Crystal record: Eu2YCo (Pnma)

The starting structure is that of Y3Co (Pnma), with the Y on one of its sites replaced by Eu.

Method
VASP relaxed the atoms and the lattice in PBE+U, with PBE PAW potentials (Co, Y_sv, Eu), a 520 eV cutoff, Gaussian smearing of 0.1 eV, U = 6 eV on Eu f and 4×3×4 k-points along the computed cell's own vectors. The spins are collinear and spin–orbit coupling is left out, so no moment has an orbital part. An atom's moment is the part within a sphere round it, so the atoms' moments needn't add up to the cell's.

Computing times, on virtual CPUs of a shared server
Method | k-points | Work | Runs | Total CPU time
PBE+U (VASP) | 4×3×4 | 1 cell of 16 atoms, relaxed | 6 | 69 h
A total includes any relaxation, mostly from another method's geometry, and further runs for band edges, spin states, other properties or references, whose cells and meshes can differ.

The PBE+U formation energy is against the pure elements, each relaxed by the same method, and has no fitted corrections. In a test on known compounds, such values lay typically 0.05 eV per atom from measured enthalpies, and over 0.18 in one case of ten.

Structure
The crystal is orthorhombic (Pnma). Its 16-atom cell in JSON:
{"lattice_angstrom": [[7.4252, 0.0, 0.0], [0.0, 9.9367, 0.0], [0.0, 0.0, 6.649]], "species": ["Co", "Co", "Co", "Co", "Y", "Y", "Y", "Y", "Eu", "Eu", "Eu", "Eu", "Eu", "Eu", "Eu", "Eu"], "fractional": [[0.1248, 0.25, 0.5001], [0.6248, 0.25, 0.9999], [0.8752, 0.75, 0.4999], [0.3752, 0.75, 0.0001], [0.4464, 0.25, 0.6651], [0.9464, 0.25, 0.8349], [0.5536, 0.75, 0.3349], [0.0536, 0.75, 0.1651], [0.3261, 0.0702, 0.1702], [0.8261, 0.4298, 0.3298], [0.6739, 0.5702, 0.8298], [0.1739, 0.9298, 0.6702], [0.6739, 0.9298, 0.8298], [0.1739, 0.5702, 0.6702], [0.3261, 0.4298, 0.1702], [0.8261, 0.0702, 0.3298]]}

Spin moments in μB, in the same order of atoms:
PBE+U: −0.43 −0.43 −0.43 −0.43 0.18 0.18 0.18 0.18 6.80 6.80 6.80 6.80 6.80 6.80 6.80 6.80

Results
Net spin moment of the 16-atom cell: PBE+U gives 58.48 μB
Formation energy: PBE+U gives 0.084 eV/atom
Volume: PBE+U gives 30.66 Å³ per atom

In PBE+U the state given has antiparallel spins that don't cancel, and no gap or one of under 0.1 eV. Its spins started with sizes of 2.5 μB on Co and 7 μB on Eu. The crystal was first relaxed from a start with the spin of Eu opposed to those of the 3d metals, and two other patterns of signs were then tried at that geometry. Both ended with much the same moments as the first. An order that wasn't tried may lie lower. The relaxation kept the symmetry of the atoms and their starting spins. Any distortions of under 0.02 Å were then averaged out.

As the formation energy is positive, the crystal is unstable against its elements in this method.